Relaxed structures: Ta3W2C5

Hydrostatic pressure was applied to Ta3W2C5. The atoms and the lattice relaxed at each pressure.

Ta3W2C5 (R-3m), at 2 GPa, relaxed in r2SCAN (VASP):
{"group": "R-3m", "cell": {"a": 3.125, "c": 38.298}, "sites": [["C", "3a", 0, 0, 0], ["C", "6c", 0, 0, 0.2008], ["C", "6c", 0, 0, 0.3985], ["Ta", "3b", 0, 0, 0.5], ["Ta", "6c", 0, 0, 0.0987], ["W", "6c", 0, 0, 0.2995]]}

Ta3W2C5 (R-3m), at 2 GPa, relaxed in PBEsol (VASP):
{"group": "R-3m", "cell": {"a": 3.108, "c": 38.094}, "sites": [["C", "3a", 0, 0, 0], ["C", "6c", 0, 0, 0.2007], ["C", "6c", 0, 0, 0.3984], ["Ta", "3b", 0, 0, 0.5], ["Ta", "6c", 0, 0, 0.0988], ["W", "6c", 0, 0, 0.2997]]}

Ta3W2C5 (R-3m), at 4 GPa, relaxed in r2SCAN (VASP):
{"group": "R-3m", "cell": {"a": 3.119, "c": 38.228}, "sites": [["C", "3a", 0, 0, 0], ["C", "6c", 0, 0, 0.2008], ["C", "6c", 0, 0, 0.3985], ["Ta", "3b", 0, 0, 0.5], ["Ta", "6c", 0, 0, 0.0988], ["W", "6c", 0, 0, 0.2995]]}

Ta3W2C5 (R-3m), at 4 GPa, relaxed in PBEsol (VASP):
{"group": "R-3m", "cell": {"a": 3.103, "c": 38.027}, "sites": [["C", "3a", 0, 0, 0], ["C", "6c", 0, 0, 0.2007], ["C", "6c", 0, 0, 0.3984], ["Ta", "3b", 0, 0, 0.5], ["Ta", "6c", 0, 0, 0.0988], ["W", "6c", 0, 0, 0.2997]]}

Ta3W2C5 (R-3m), at 6 GPa, relaxed in r2SCAN (VASP):
{"group": "R-3m", "cell": {"a": 3.114, "c": 38.16}, "sites": [["C", "3a", 0, 0, 0], ["C", "6c", 0, 0, 0.2008], ["C", "6c", 0, 0, 0.3985], ["Ta", "3b", 0, 0, 0.5], ["Ta", "6c", 0, 0, 0.0988], ["W", "6c", 0, 0, 0.2995]]}

Ta3W2C5 (R-3m), at 6 GPa, relaxed in PBEsol (VASP):
{"group": "R-3m", "cell": {"a": 3.097, "c": 37.962}, "sites": [["C", "3a", 0, 0, 0], ["C", "6c", 0, 0, 0.2007], ["C", "6c", 0, 0, 0.3984], ["Ta", "3b", 0, 0, 0.5], ["Ta", "6c", 0, 0, 0.0988], ["W", "6c", 0, 0, 0.2997]]}
